Tetragonal BaPd2CTe from first principles

BaPd2CTe was built from BaPd2CSe (P4mm; itself made from BaPd2P2 by substitution) by replacing Se by Te.

How was it computed?
We optimised the atoms and lattice with plane-wave PBEsol in VASP, keeping the symmetry. For comparison we relaxed it with the machine-learned potential PET-MAD-S 1.6.

Computing times, on virtual CPUs of a shared server
Method | k-points | One run
PBEsol (VASP) | 10×10×6 | 1.8 min on 1 CPU
PET-MAD-S 1.6 | n/a | under 1 s on 1 CPU
One run is the wall time to compute the 5-atom cell from scratch, at fixed geometry with those k-points, plus any analysis of its bands, orbitals and charges, which differs between methods.

The density of states is a broadened average over interpolated bands, and can be 20% or more from the value at the Fermi level itself. The formation energy's elemental references include diamond-cubic C.

Where are the atoms?
The crystal is tetragonal, P4mm (No. 99), with a = 3.912 Å, c = 6.730 Å. Its sites are C 1b (1/2, 1/2, 0.687); Te 1b (1/2, 1/2, 0.254); Pd 2c (0, 1/2, 0.556); Ba 1a (0, 0, 0.947).

What is known of its stability?
At 0 K, PET-MAD-S 1.6 finds no imaginary vibration in a supercell of 40 atoms.

What does the calculation predict?
Formation energy (eV/atom): PBEsol gives −0.093, PET-MAD-S 1.6 gives −0.153
Volume per atom (Å³): PBEsol gives 20.60, PET-MAD-S 1.6 gives 21.36
Bulk modulus (GPa): PET-MAD-S 1.6 gives 64
Density of states at E_F (states/eV per atom): PBEsol gives 0.40

It has no band gap in PBEsol.